Crystal record: Ta6MoW4Co (Imm2)

Ta6MoW4Co was derived from Ta6Mo5Co (Immm) by replacing 80% of the Mo by W in an ordered pattern.

How was it computed?
The geometry is from r2SCAN (500 eV cutoff) under symmetry constraints. Values from the hybrid HSE12 and the machine-learned potential PET-OMat-S follow a separate relaxation.

Computing times, on virtual CPUs of a shared AMD EPYC server
Method | k-points | One run
r2SCAN | 7×7×7 | 3.8 min on 1 CPU
HSE12 | 7×7×7 | 2.7 min on 16 CPUs
PET-OMat-S | n/a | 1 s on 1 CPU
One run is the wall time to compute the 12-atom cell from scratch, at fixed geometry with those k-points, plus any analysis of its bands, orbitals and charges, which differs between methods.

The properties listed below are for a state with no moment on Co. HSE12 tends to make a metal's bands too wide and its moments too large, so a GGA is often nearer to measurement. HSE12 is a refit of the screened hybrid HSE06, with more exact exchange. The density of states is a broadened average over interpolated bands, and can be 20% or more from the value at the Fermi level itself. The k-mesh alone can make changes of about 3% in the density of states, so its trend here is hardly resolved.

Where are the atoms?
data_Ta6MoW4Co
_symmetry_space_group_name_H-M 'Imm2'
_symmetry_Int_Tables_number 44
_cell_length_a 4.528
_cell_length_b 6.394
_cell_length_c 13.57
_cell_angle_alpha 90
_cell_angle_beta 90
_cell_angle_gamma 90
loop_
_atom_site_label
_atom_site_fract_x
_atom_site_fract_y
_atom_site_fract_z
Co1 0 0 0.5004
W1 0 0.5 0.4994
W2 0 0 0.8335
Mo1 0 0 0.1663
W3 0 0.5 0.1653
W4 0.5 0 0.3353
Ta1 0 0.2514 0.0003
Ta2 0 0.2501 0.6657
Ta3 0 0.2489 0.3339

What does the calculation predict?
Property | r2SCAN | HSE12 | PET-OMat-S
Formation energy (eV/atom) | −0.089 | n/a | −0.102
Volume per atom (Å³) | 16.37 | 16.33 | 16.64
Bulk modulus (GPa) | 249 | n/a | 228
Density of states within 0.4 eV of E_F (states/eV per atom) | 0.61 | 0.44 | n/a

It has no band gap in r2SCAN. It has none in HSE12 either.

What is known of its stability?
At 0 K, PBEsol in a DFT program finds no imaginary vibration at the zone centre. Its r2SCAN energy of mixing from Ta6Mo5Co and Ta6W5Co in the Immm structure is +4 meV/atom.